Relaxed structures: Mg2Cd2HgS5

A uniaxial stress strained Mg2Cd2HgS5 along [0001]. Positive strain is tensile. Indices refer to the conventional cell of the ordered crystal (R3m). The atoms and the rest of the lattice relaxed, so that the only stress is the imposed one.

Mg2Cd2HgS5 (R3m), -0.75% uniaxial strain along [0001], relaxed in PBEsol (Quantum ESPRESSO):
{"group": "R3m", "cell": {"a": 4.097, "c": 49.441}, "sites": [["Cd", "3a", 0, 0, 0.5982], ["Cd", "3a", 0, 0, 0.9996], ["Hg", "3a", 0, 0, 0.4021], ["Mg", "3a", 0, 0, 0.1983], ["Mg", "3a", 0, 0, 0.8008], ["S", "3a", 0, 0, 0.0505], ["S", "3a", 0, 0, 0.2476], ["S", "3a", 0, 0, 0.4535], ["S", "3a", 0, 0, 0.6491], ["S", "3a", 0, 0, 0.8503]]}

Mg2Cd2HgS5 (R3m), -1.5% uniaxial strain along [0001], relaxed in PBEsol (Quantum ESPRESSO):
{"group": "R3m", "cell": {"a": 4.106, "c": 49.067}, "sites": [["Cd", "3a", 0, 0, 0.598], ["Cd", "3a", 0, 0, 0.9994], ["Hg", "3a", 0, 0, 0.402], ["Mg", "3a", 0, 0, 0.1981], ["Mg", "3a", 0, 0, 0.8007], ["S", "3a", 0, 0, 0.0507], ["S", "3a", 0, 0, 0.2477], ["S", "3a", 0, 0, 0.4537], ["S", "3a", 0, 0, 0.6493], ["S", "3a", 0, 0, 0.8504]]}

Mg2Cd2HgS5 (R3m), -2.25% uniaxial strain along [0001], relaxed in PBEsol (Quantum ESPRESSO):
{"group": "R3m", "cell": {"a": 4.115, "c": 48.694}, "sites": [["Cd", "3a", 0, 0, 0.5978], ["Cd", "3a", 0, 0, 0.9992], ["Hg", "3a", 0, 0, 0.4019], ["Mg", "3a", 0, 0, 0.198], ["Mg", "3a", 0, 0, 0.8006], ["S", "3a", 0, 0, 0.0508], ["S", "3a", 0, 0, 0.2478], ["S", "3a", 0, 0, 0.4539], ["S", "3a", 0, 0, 0.6494], ["S", "3a", 0, 0, 0.8506]]}

Mg2Cd2HgS5 (R3m), -2.25% uniaxial strain along [0001], other dimensions held, relaxed in PBEsol (Quantum ESPRESSO):
{"group": "R3m", "cell": {"a": 4.087, "c": 48.694}, "sites": [["Cd", "3a", 0, 0, 0.0007], ["Cd", "3a", 0, 0, 0.4022], ["Hg", "3a", 0, 0, 0.5979], ["Mg", "3a", 0, 0, 0.1993], ["Mg", "3a", 0, 0, 0.802], ["S", "3a", 0, 0, 0.1495], ["S", "3a", 0, 0, 0.3507], ["S", "3a", 0, 0, 0.5461], ["S", "3a", 0, 0, 0.7524], ["S", "3a", 0, 0, 0.9492]]}
